Computed properties of AlB3N3P (Pmm2)

The starting structure is that of BN (P-6m2), with 1/4 of the N replaced by P and 1/4 of the B replaced by Al in one ordered arrangement.

How was it computed?
PBE+D3(BJ): plane-wave DFT (VASP), gave the structure
G0W0@PBEsol: many-body GW (VASP), at the PBE+D3(BJ) geometry
PET-OMat-S+D3(BJ): machine-learned potential, relaxed for itself

Computing times, on virtual CPUs of a shared server
Method | k-points | One run
PBE+D3(BJ) (VASP) | 8×4×5 | not given
r2SCAN (Quantum ESPRESSO) | 8×4×5 | 5.8 min on 2 CPUs
HSE06@PBE (GPAW) | 5×2×3 | not given
G0W0@PBEsol (VASP) | 4×2×2 | not given
PET-OMat-S+D3(BJ) | n/a | under 1 s on 1 CPU
One run is the wall time to compute the 8-atom cell from scratch, at fixed geometry with those k-points, plus any analysis of its bands, orbitals and charges, which differs between methods.

A machine-learned potential finds that this structure, once disturbed, distorts and gains at least 130 meV per atom. The G0W0@PBEsol k-mesh misses a band edge, which was reached by a step of 0.18 eV along the PBE+D3(BJ) bands. The formation energy's elemental references include orthorhombic P.

Where are the atoms?
The crystal is orthorhombic (Pmm2). Its primitive cell in POSCAR format:
AlB3N3P
1.0
2.7963 0 0
0 6.5534 0
0 0 5.0093
B N Al P
3 3 1 1
Direct
0.5 0 0.9669
0 0.5 0.1505
0 0 0.5489
0.5 0.5 0.2914
0.5 0 0.677
0 0.5 0.864
0.5 0.5 0.6535
0 0 0.1811

What is known of its stability?
At 0 K, PBE+D3(BJ) finds no imaginary vibration at the zone centre, though PET-OMat-S+D3(BJ) finds almost no stiffness against one strain.

What does the calculation predict?
Property | PBE+D3(BJ) | G0W0@PBEsol | PET-OMat-S+D3(BJ)
Band gap (eV) | 1.30 | 2.35 | n/a
Formation energy (eV/atom) | −0.534 | n/a | −0.569
Volume per atom (Å³) | 11.47 | n/a | 11.60
Mean static permittivity | 9.7 | n/a | n/a

In PBE+D3(BJ) the gap is indirect; the valence edge is mainly B p and P p; the conduction edge is mainly B p. The tight-binding model GFN1-xTB has no result, as it relaxes the crystal to another structure.